Relaxed structures: Ni2AgSn

A uniaxial stress strained Ni2AgSn along [111]. Positive strain is tensile. The atoms and the rest of the lattice relaxed, so that the only stress is the imposed one.

Ni2AgSn (Fm-3m), -3% uniaxial strain along [111], relaxed in PBEsol (VASP):
{"group": "R-3m", "cell": {"a": 4.341, "c": 10.228}, "sites": [["Ag", "3a", 0, 0, 0], ["Ni", "6c", 0, 0, 0.2513], ["Sn", "3b", 0, 0, 0.5]]}

Ni2AgSn (Fm-3m), -1.5% uniaxial strain along [111], relaxed in PBEsol (VASP):
{"group": "R-3m", "cell": {"a": 4.323, "c": 10.386}, "sites": [["Ag", "3a", 0, 0, 0], ["Ni", "6c", 0, 0, 0.2508], ["Sn", "3b", 0, 0, 0.5]]}

Ni2AgSn (Fm-3m), +1.5% uniaxial strain along [111], relaxed in PBEsol (VASP):
{"group": "R-3m", "cell": {"a": 4.286, "c": 10.702}, "sites": [["Ag", "3a", 0, 0, 0], ["Ni", "6c", 0, 0, 0.2489], ["Sn", "3b", 0, 0, 0.5]]}

Ni2AgSn (Fm-3m), +3% uniaxial strain along [111], relaxed in PBEsol (VASP):
{"group": "R-3m", "cell": {"a": 4.268, "c": 10.861}, "sites": [["Ag", "3a", 0, 0, 0], ["Ni", "6c", 0, 0, 0.2475], ["Sn", "3b", 0, 0, 0.5]]}

Ni2AgSn (Fm-3m), +3% uniaxial strain along [111], other dimensions held, relaxed in PBEsol (VASP):
{"group": "R-3m", "cell": {"a": 4.305, "c": 10.861}, "sites": [["Ag", "3a", 0, 0, 0], ["Ni", "6c", 0, 0, 0.2478], ["Sn", "3b", 0, 0, 0.5]]}
